Trigonal NaBiSSe from first principles

The starting structure is that of PbSe (Fm-3m), with half of the Se replaced by S and Pb replaced by equal parts of Na and Bi in one ordered arrangement.

PBEsol: plane-wave DFT (VASP), gave the structure
HSE06@PBE: hybrid DFT (GPAW), at the PBEsol geometry
PET-OMat-S: machine-learned potential, relaxed for itself
r2SCAN+D4: meta-GGA DFT (VASP), at the PBEsol geometry

Computing times, on virtual CPUs of a shared server
Method | k-points | One run
PBEsol (VASP) | 8×8×8 | not given
r2SCAN+D4 (VASP) | 8×8×8 | not given
HSE06@PBE (GPAW) | 5×5×5 | 16 min on 2 CPUs
PET-OMat-S | n/a | under 1 s on 1 CPU
One run is the wall time to compute the 4-atom cell from scratch, at fixed geometry with those k-points, plus any analysis of its bands, orbitals and charges, which differs between methods.

Spin-orbit coupling is left out of the properties listed below, though the crystal holds Bi. The formation energy's elemental references include the S8 molecule.

Band gap (eV): PBEsol gives 1.24, HSE06@PBE gives 1.93, r2SCAN+D4 gives 1.69
Formation energy (eV/atom): PBEsol gives −0.747, PET-OMat-S gives −0.736
Volume per atom (Å³): PBEsol gives 24.88, PET-OMat-S gives 26.00
Bulk modulus (GPa): PET-OMat-S gives 38
Harmonic-mean electron mass (m_e): PBEsol gives 0.192, r2SCAN+D4 gives 0.228
Highest TO phonon at Γ (cm⁻¹): PBEsol gives 223, PET-OMat-S gives 218

In PBEsol the gap is indirect; the valence edge is mainly Se p and S p; the conduction edge is mainly Bi p.

At 0 K, PBEsol finds no imaginary vibration at the zone centre.

The crystal is trigonal (R3m). Its primitive cell in fractional coordinates:
a, b, c = 4.089, 4.089, 7.27 Å; α, β, γ = 106.33°, 106.33°, 60°
Na 0.0047 0.0047 0.014
S 0.7531 0.7531 0.2592
Se 0.246 0.246 0.7379
Bi 0.4963 0.4963 0.4889

Na has 3 S at 2.90 and 3 Se at 3.03 Å; Bi has 3 S at 2.84 and 3 Se at 2.92 Å.